Relaxed structures: HgSe

One point defect at a time was put into a sheet of HgSe: Se vacancy; Hg vacancy. The perfect cell has 32 atoms. Its lattice was held, and the atoms relaxed.

A sheet of HgSe, relaxed in r2SCAN:
32
Lattice="-8.3939 12.1141 0 -8.3939 -12.1141 0 0 0 15.8461" pbc="T T F"
Se -7.345 -7.697 6.512
Se -11.542 -1.64 6.512
Se -7.345 -1.64 6.512
Se -3.148 -1.64 6.512
Se -11.542 4.417 6.512
Se -7.345 4.417 6.512
Se -3.148 4.417 6.512
Se -7.345 10.474 6.512
Hg -9.443 -6.535 7.576
Hg -5.246 -6.535 7.576
Hg -13.64 -0.478 7.576
Hg -9.443 -0.478 7.576
Hg -5.246 -0.478 7.576
Hg -1.049 -0.478 7.576
Hg -9.443 5.579 7.576
Hg -5.246 5.579 7.576
Hg -7.345 -9.563 8.27
Hg -11.542 -3.506 8.27
Hg -7.345 -3.506 8.27
Hg -3.148 -3.506 8.27
Hg -11.542 2.551 8.27
Hg -7.345 2.551 8.27
Hg -3.148 2.551 8.27
Hg -7.345 8.608 8.27
Se -9.443 -4.668 9.335
Se -5.246 -4.668 9.335
Se -13.64 1.389 9.335
Se -9.443 1.389 9.335
Se -5.246 1.389 9.335
Se -1.049 1.389 9.335
Se -9.443 7.446 9.335
Se -5.246 7.446 9.335

A sheet of HgSe, relaxed in PBEsol:
32
Lattice="-8.3373 12.2023 0 -8.3373 -12.2023 0 0 0 15.8461" pbc="T T F"
Se -7.295 -7.749 6.545
Se -11.464 -1.648 6.545
Se -7.295 -1.648 6.545
Se -3.126 -1.648 6.545
Se -11.464 4.453 6.545
Se -7.295 4.453 6.545
Se -3.126 4.453 6.545
Se -7.295 10.554 6.545
Hg -9.379 -6.586 7.585
Hg -5.211 -6.586 7.585
Hg -13.548 -0.485 7.585
Hg -9.379 -0.485 7.585
Hg -5.211 -0.485 7.585
Hg -1.042 -0.485 7.585
Hg -9.379 5.616 7.585
Hg -5.211 5.616 7.585
Hg -7.295 -9.637 8.261
Hg -11.464 -3.535 8.261
Hg -7.295 -3.535 8.261
Hg -3.126 -3.535 8.261
Hg -11.464 2.566 8.261
Hg -7.295 2.566 8.261
Hg -3.126 2.566 8.261
Hg -7.295 8.667 8.261
Se -9.379 -4.699 9.301
Se -5.211 -4.699 9.301
Se -13.548 1.403 9.301
Se -9.379 1.403 9.301
Se -5.211 1.403 9.301
Se -1.042 1.403 9.301
Se -9.379 7.504 9.301
Se -5.211 7.504 9.301

A sheet of HgSe, relaxed in HSE06:
32
Lattice="-8.4231 12.7971 0 -8.4231 -12.7971 0 0 0 15.8461" pbc="T T F"
Se -7.37 -8.116 6.636
Se -11.582 -1.718 6.636
Se -7.37 -1.718 6.636
Se -3.159 -1.718 6.636
Se -11.582 4.681 6.636
Se -7.37 4.681 6.636
Se -3.159 4.681 6.636
Se -7.37 11.079 6.636
Hg -9.476 -6.918 7.612
Hg -5.264 -6.918 7.612
Hg -13.687 -0.519 7.612
Hg -9.476 -0.519 7.612
Hg -5.264 -0.519 7.612
Hg -1.053 -0.519 7.612
Hg -9.476 5.88 7.612
Hg -5.264 5.88 7.612
Hg -7.37 -10.117 8.234
Hg -11.582 -3.718 8.234
Hg -7.37 -3.718 8.234
Hg -3.159 -3.718 8.234
Hg -11.582 2.68 8.234
Hg -7.37 2.68 8.234
Hg -3.159 2.68 8.234
Hg -7.37 9.079 8.234
Se -9.476 -4.917 9.21
Se -5.264 -4.917 9.21
Se -13.687 1.481 9.21
Se -9.476 1.481 9.21
Se -5.264 1.481 9.21
Se -1.053 1.481 9.21
Se -9.476 7.88 9.21
Se -5.264 7.88 9.21

A neutral Se vacancy in a sheet of HgSe, 32-atom cell, relaxed in r2SCAN:
31
Lattice="-8.3939 12.1141 0 -8.3939 -12.1141 0 0 0 15.8461" pbc="T T F"
Se -7.322 -7.685 6.534
Se -7.305 -1.667 6.48
Se -3.187 -1.667 6.48
Se -11.564 4.429 6.534
Se -15.569 -1.462 6.639
Se -11.712 -1.462 6.639
Se -7.329 4.365 6.62
Se -3.163 4.365 6.62
Hg -9.394 -0.552 7.494
Hg -1.098 -0.552 7.494
Hg -13.64 0.214 7.512
Hg -9.433 -6.577 7.615
Hg -5.246 -6.54 7.635
Hg -5.246 -0.47 7.602
Hg -9.453 5.537 7.615
Hg -5.246 5.547 7.692
Hg -7.134 -9.888 7.908
Hg -11.752 2.226 7.908
Hg -7.365 -3.525 8.272
Hg -3.128 -3.525 8.272
Hg -11.624 -3.401 8.294
Hg -7.262 8.713 8.294
Hg -7.445 2.47 8.364
Hg -3.048 2.47 8.364
Se -9.253 -10.779 9.255
Se -9.501 -4.622 9.285
Se -5.246 -4.637 9.349
Se -9.633 1.335 9.255
Se -9.385 7.492 9.285
Se -5.246 1.372 9.366
Se -5.246 7.455 9.404

A neutral Se vacancy in a sheet of HgSe, 32-atom cell, relaxed in PBEsol:
31
Lattice="-8.3373 12.2023 0 -8.3373 -12.2023 0 0 0 15.8461" pbc="T T F"
Se -7.26 -1.673 6.51
Se -3.162 -1.673 6.51
Se -7.275 -7.763 6.58
Se -11.483 4.44 6.58
Se -15.452 -1.443 6.671
Se -11.644 -1.443 6.671
Se -7.27 4.399 6.657
Se -3.151 4.399 6.657
Hg -9.333 -0.552 7.508
Hg -1.089 -0.552 7.508
Hg -13.548 0.216 7.532
Hg -9.373 -6.637 7.618
Hg -5.211 -6.613 7.646
Hg -5.211 -0.481 7.606
Hg -9.386 5.565 7.618
Hg -5.211 5.601 7.703
Hg -7.079 -9.973 7.914
Hg -11.68 2.23 7.914
Hg -7.308 -3.559 8.251
Hg -3.114 -3.559 8.251
Hg -11.535 -3.414 8.271
Hg -7.224 8.788 8.271
Hg -7.391 2.482 8.358
Hg -3.031 2.482 8.358
Se -9.197 -10.856 9.231
Se -9.441 -4.651 9.231
Se -9.562 1.346 9.231
Se -9.318 7.551 9.231
Se -5.211 -4.679 9.306
Se -5.211 1.38 9.333
Se -5.211 7.54 9.356

A neutral Se vacancy in a sheet of HgSe, 32-atom cell, relaxed in HSE06:
31
Lattice="-8.4231 12.7971 0 -8.4231 -12.7971 0 0 0 15.8461" pbc="T T F"
Se -7.336 -1.723 6.608
Se -3.193 -1.723 6.608
Se -7.331 -8.171 6.694
Se -11.621 4.626 6.694
Se -7.353 4.618 6.728
Se -3.176 4.618 6.728
Se -15.619 -1.494 6.779
Se -11.756 -1.494 6.779
Hg -9.433 -0.578 7.546
Hg -1.096 -0.578 7.546
Hg -9.464 -6.989 7.635
Hg -5.264 -0.499 7.644
Hg -13.687 0.213 7.571
Hg -9.488 5.808 7.635
Hg -5.264 -6.944 7.69
Hg -5.264 5.853 7.702
Hg -7.108 -10.459 7.904
Hg -11.844 2.339 7.904
Hg -7.388 -3.74 8.208
Hg -3.141 -3.74 8.208
Hg -11.662 -3.596 8.221
Hg -7.29 9.201 8.221
Hg -7.471 2.604 8.324
Hg -3.058 2.604 8.324
Se -9.288 -11.358 9.141
Se -9.538 -4.882 9.104
Se -9.664 1.439 9.141
Se -9.413 7.915 9.104
Se -5.264 -4.89 9.206
Se -5.264 1.48 9.249
Se -5.264 7.899 9.237

A neutral Hg vacancy in a sheet of HgSe, 32-atom cell, relaxed in r2SCAN:
31
Lattice="-8.3939 12.1141 0 -8.3939 -12.1141 0 0 0 15.8461" pbc="T T F"
Se -11.52 5.135 6.034
Se -6.785 4.206 6.056
Se -11.225 -7.551 6.622
Hg -9.037 5.184 6.729
Se -11.496 -1.625 6.809
Se -7.355 -1.583 6.808
Se -7.273 10.408 6.78
Se -3.127 -2.211 6.997
Se -6.994 -6.785 7.395
Hg -5.206 5.595 7.544
Hg -13.655 -0.354 7.707
Hg -9.451 -0.207 7.677
Hg -11.903 3.265 7.66
Hg -5.024 -0.737 7.827
Hg -1.156 -0.739 7.779
Hg -3.383 -4.855 7.959
Hg -9.699 -6.244 8.137
Hg -7.248 2.536 8.078
Hg -3.132 2.578 8.238
Hg -7.646 8.369 8.257
Hg -7.354 -9.182 8.455
Hg -7.767 -3.37 8.506
Hg -11.787 -3.421 8.576
Se -9.615 2.006 8.896
Se -5.837 -5.435 8.957
Se -9.379 6.679 9
Se -13.419 1.797 9.098
Se -9.333 -10.674 9.188
Se -5.19 1.415 9.251
Se -5.365 7.279 9.421
Se -9.604 -4.444 9.916

A neutral Hg vacancy in a sheet of HgSe, 32-atom cell, relaxed in PBEsol:
31
Lattice="-8.3373 12.2023 0 -8.3373 -12.2023 0 0 0 15.8461" pbc="T T F"
Se -6.822 4.359 6.073
Se -11.463 5.211 6.202
Se -11.167 -7.619 6.596
Se -7.347 -1.658 6.828
Se -11.492 -1.641 6.795
Se -7.256 10.52 6.79
Hg -8.974 5.398 6.924
Se -3.156 -2.211 7.036
Se -6.896 -6.908 7.452
Hg -5.092 5.646 7.508
Hg -9.432 -0.297 7.642
Hg -13.594 -0.338 7.713
Hg -1.17 -0.753 7.783
Hg -5.068 -0.736 7.805
Hg -11.609 3.242 7.756
Hg -7.239 2.607 7.949
Hg -9.507 -6.373 8.037
Hg -3.399 -4.809 7.963
Hg -3.133 2.584 8.181
Hg -7.516 8.488 8.294
Hg -7.26 -9.341 8.502
Hg -11.642 -3.478 8.532
Hg -7.642 -3.502 8.49
Se -9.52 1.91 8.887
Se -5.814 -5.485 9.011
Se -9.318 -10.748 9.14
Se -5.218 1.452 9.136
Se -13.295 1.787 9.092
Se -9.348 6.905 9.07
Se -5.332 7.352 9.354
Se -9.577 -4.549 9.815
